Relaxed structures: CuWO4

Films of CuWO4 with (001) faces were cut to different thicknesses. Each has the bulk's composition, and bare surfaces. The in-plane lattice was held at the bulk's, and all atoms relaxed.

CuWO4 (P2/c), spin-polarized, not the ground state, relaxed in HSE06:
{"group": "P2/c", "cell": {"a": 4.731, "b": 5.507, "c": 5.086, "beta": 95.86}, "sites": [["Cu", "2e", 0, 0.1655, 0.75], ["O", "4g", 0.2521, 0.1105, 0.3624], ["O", "4g", 0.2835, 0.3927, 0.9203], ["W", "2f", 0.5, 0.3154, 0.25]]}

CuWO4 (P2/c), spin-polarized, not the ground state, relaxed in PBEsol:
{"group": "P2/c", "cell": {"a": 4.626, "b": 5.524, "c": 5.031, "beta": 93.76}, "sites": [["Cu", "2e", 0, 0.1622, 0.75], ["O", "4g", 0.2451, 0.1111, 0.3792], ["O", "4g", 0.2791, 0.3916, 0.9222], ["W", "2f", 0.5, 0.317, 0.25]]}

The (001) surface of CuWO4 (P2/c), 5.0 Å film, spin-polarized, not the ground state, relaxed in HSE06:
12
Lattice="4.7305 0 0 0 5.5079 0 0 0 17.2394" pbc="T T F"
O 3.479 5.027 5.985
O 3.29 2.168 6.727
Cu 4.504 0.695 6.999
O 1.063 4.086 7.038
W 2.791 3.833 7.12
O 0.788 1.26 8.451
O 3.258 4.248 8.788
W 1.255 1.675 10.119
O 2.983 1.422 10.202
Cu 4.272 4.812 10.241
O 0.757 3.34 10.512
O 0.567 0.48 11.254

The (001) surface of CuWO4 (P2/c), 5.0 Å film, spin-polarized, not the ground state, relaxed in PBEsol:
12
Lattice="4.6248 0 0 0 5.525 0 0 0 17.2394" pbc="T T F"
O 3.335 5.067 5.983
O 3.189 2.18 6.753
Cu 4.362 0.659 7.032
O 0.943 4.101 7.092
W 2.698 3.856 7.16
O 0.814 1.262 8.392
O 3.142 4.263 8.847
O 3.013 1.424 10.148
W 1.258 1.669 10.079
Cu 4.218 4.866 10.208
O 0.767 3.345 10.486
O 0.621 0.458 11.256

The (001) surface of CuWO4 (P2/c), 5.0 Å film, spin-polarized, not the ground state, relaxed in r2SCAN:
12
Lattice="4.6811 0 0 0 5.5125 0 0 0 17.2394" pbc="T T F"
O 3.387 5.031 5.999
O 3.224 2.156 6.764
Cu 4.437 0.652 7.025
O 0.973 4.104 7.087
W 2.719 3.831 7.156
O 0.819 1.266 8.409
O 3.186 4.246 8.83
W 1.285 1.682 10.084
O 3.031 1.409 10.153
Cu 4.248 4.861 10.214
O 0.78 3.356 10.475
O 0.617 0.482 11.24

The (001) surface of CuWO4 (P2/c), 7.5 Å film, spin-polarized, not the ground state, relaxed in HSE06:
18
Lattice="4.7305 0 0 0 5.5079 0 0 0 19.7502" pbc="T T F"
O 2.251 2.76 6.133
O 3.274 5.248 6.586
W 2.351 3.938 7.357
Cu 4.539 0.798 7.458
O 0.761 4.662 7.751
O 0.958 1.968 8.367
O 3.093 3.196 8.93
O 3.113 0.36 9.203
W 1.938 1.535 9.875
Cu 4.303 4.416 9.875
O 0.763 0.36 10.548
O 0.782 3.196 10.82
O 2.917 1.968 11.383
O 3.114 4.662 11.999
Cu 4.066 0.798 12.292
W 1.524 3.938 12.393
O 0.601 5.248 13.165
O 1.624 2.76 13.618

The (001) surface of CuWO4 (P2/c), 7.5 Å film, spin-polarized, not the ground state, relaxed in PBEsol:
18
Lattice="4.6248 0 0 0 5.525 0 0 0 19.7502" pbc="T T F"
O 2.268 2.767 6.174
O 3.157 5.333 6.513
W 2.329 3.988 7.375
Cu 4.387 0.796 7.459
O 0.671 4.609 7.733
O 0.891 1.934 8.353
O 3.005 3.209 8.983
O 3.04 0.337 9.148
W 1.894 1.568 9.875
Cu 4.207 4.459 9.875
O 0.749 0.337 10.602
O 0.784 3.209 10.767
O 2.898 1.934 11.397
O 3.117 4.609 12.018
Cu 4.026 0.796 12.292
W 1.46 3.988 12.375
O 0.632 5.333 13.237
O 1.521 2.767 13.576

The (001) surface of CuWO4 (P2/c), 7.5 Å film, spin-polarized, not the ground state, relaxed in r2SCAN:
18
Lattice="4.6811 0 0 0 5.5125 0 0 0 19.7502" pbc="T T F"
O 2.239 2.759 6.15
O 3.216 5.288 6.549
W 2.332 3.959 7.364
Cu 4.458 0.805 7.463
O 0.715 4.645 7.76
O 0.919 1.958 8.367
O 3.057 3.193 8.948
O 3.081 0.339 9.174
W 1.917 1.538 9.875
Cu 4.258 4.424 9.875
O 0.754 0.339 10.576
O 0.777 3.193 10.802
O 2.915 1.958 11.384
O 3.12 4.645 11.99
Cu 4.058 0.805 12.287
W 1.502 3.959 12.386
O 0.618 5.288 13.202
O 1.595 2.759 13.6

The (001) surface of CuWO4 (P2/c), 10.0 Å film, spin-polarized, not the ground state, relaxed in HSE06:
24
Lattice="4.7305 0 0 0 5.5079 0 0 0 22.261" pbc="T T F"
O 3.201 0.393 6.491
O 3.063 3.175 6.469
Cu 4.19 1.78 7.139
W 2.604 4.546 7.499
O 0.885 4.734 7.524
O 0.915 2.148 8.299
O 3.052 0.603 9.097
O 3.076 3.539 9.087
W 1.812 1.841 9.795
Cu 4.336 4.671 9.948
O 0.72 0.627 10.48
O 0.873 3.361 10.753
O 2.831 2.147 11.508
O 2.984 4.881 11.781
Cu 4.098 0.837 12.313
W 1.892 3.667 12.466
O 0.628 1.969 13.174
O 0.652 4.905 13.164
O 2.789 3.36 13.962
O 2.819 0.774 14.737
W 1.1 0.962 14.762
Cu 4.245 3.727 15.122
O 0.641 2.333 15.792
O 0.503 5.115 15.77

The (001) surface of CuWO4 (P2/c), 10.0 Å film, spin-polarized, not the ground state, relaxed in PBEsol:
24
Lattice="4.6248 0 0 0 5.525 0 0 0 22.261" pbc="T T F"
O 3.049 0.402 6.431
O 2.979 3.178 6.501
Cu 4.037 1.726 7.193
W 2.522 4.576 7.515
O 0.78 4.741 7.588
O 0.85 2.15 8.279
O 3.018 0.604 9.035
O 2.988 3.552 9.124
W 1.77 1.895 9.786
Cu 4.233 4.732 9.934
O 0.719 0.627 10.497
O 0.81 3.372 10.75
O 2.812 2.153 11.511
O 2.903 4.898 11.764
Cu 4.013 0.793 12.327
W 1.851 3.63 12.475
O 0.633 1.973 13.137
O 0.603 4.921 13.226
O 2.771 3.375 13.982
O 2.842 0.783 14.673
W 1.1 0.949 14.746
Cu 4.209 3.799 15.068
O 0.642 2.346 15.76
O 0.572 5.123 15.83

The (001) surface of CuWO4 (P2/c), 10.0 Å film, spin-polarized, not the ground state, relaxed in r2SCAN:
24
Lattice="4.6811 0 0 0 5.5125 0 0 0 22.261" pbc="T T F"
O 3.104 0.377 6.45
O 2.99 3.144 6.492
Cu 4.089 1.713 7.198
W 2.538 4.538 7.504
O 0.804 4.737 7.576
O 0.864 2.147 8.295
O 3.042 0.613 9.052
O 3.026 3.545 9.108
W 1.784 1.862 9.792
Cu 4.286 4.699 9.932
O 0.721 0.616 10.497
O 0.836 3.362 10.754
O 2.829 2.15 11.507
O 2.945 4.896 11.764
Cu 4.06 0.813 12.329
W 1.881 3.651 12.469
O 0.639 1.968 13.153
O 0.624 4.899 13.209
O 2.802 3.366 13.966
O 2.862 0.775 14.685
W 1.127 0.975 14.757
Cu 4.257 3.8 15.063
O 0.675 2.368 15.769
O 0.561 5.135 15.811
